Computed properties of Pd3Ni3In2Sb2 (Pmm2)

The starting structure is that of Ni3InSb (P-6m2), with half of the Ni replaced by Pd in one ordered arrangement.

How was it computed?
Structure relaxed by PBEsol in the program VASP. Relaxed separately: the machine-learned potential PET-OMat-S.

Computing times, on virtual CPUs of a shared server
Method | k-points | One run
PBEsol (VASP) | 7×6×4 | 2.9 min on 2 CPUs
LAK (VASP) | 7×6×4 | 8.3 min on 6 CPUs
PET-OMat-S | n/a | under 1 s on 1 CPU
One run is the wall time to compute the 10-atom cell from scratch, at fixed geometry with those k-points, plus any analysis of its bands, orbitals and charges, which differs between methods.

The density of states is a broadened average over interpolated bands, and can be 20% or more from the value at the Fermi level itself. The properties listed below are for a state with no moment on Ni.

Where are the atoms?
data_Pd3Ni3In2Sb2
_symmetry_space_group_name_H-M 'Pmm2'
_symmetry_Int_Tables_number 25
_cell_length_a 4.192
_cell_length_b 5.375
_cell_length_c 7.533
_cell_angle_alpha 90
_cell_angle_beta 90
_cell_angle_gamma 90
loop_
_atom_site_label
_atom_site_fract_x
_atom_site_fract_y
_atom_site_fract_z
Ni1 0 0.2584 0.6761
Ni2 0 0.5 0.993
Pd1 0.5 0.2478 0.163
Pd2 0.5 0.5 0.5056
In1 0 0 0.9788
In2 0.5 0 0.5218
Sb1 0.5 0.5 0.8376
Sb2 0 0.5 0.3184

What does the calculation predict?
Method | Formation energy (eV/atom) | Volume per atom (Å³) | Bulk modulus (GPa) | Density of states at E_F (states/eV per atom)
PBEsol | −0.246 | 16.97 | n/a | 0.51
PET-OMat-S | −0.222 | 17.78 | 115 | n/a

It has no band gap in PBEsol, and the states at the Fermi level are mainly Ni d and Pd d.

What is known of its stability?
At 0 K, PET-OMat-S finds no imaginary vibration in a supercell of 40 atoms.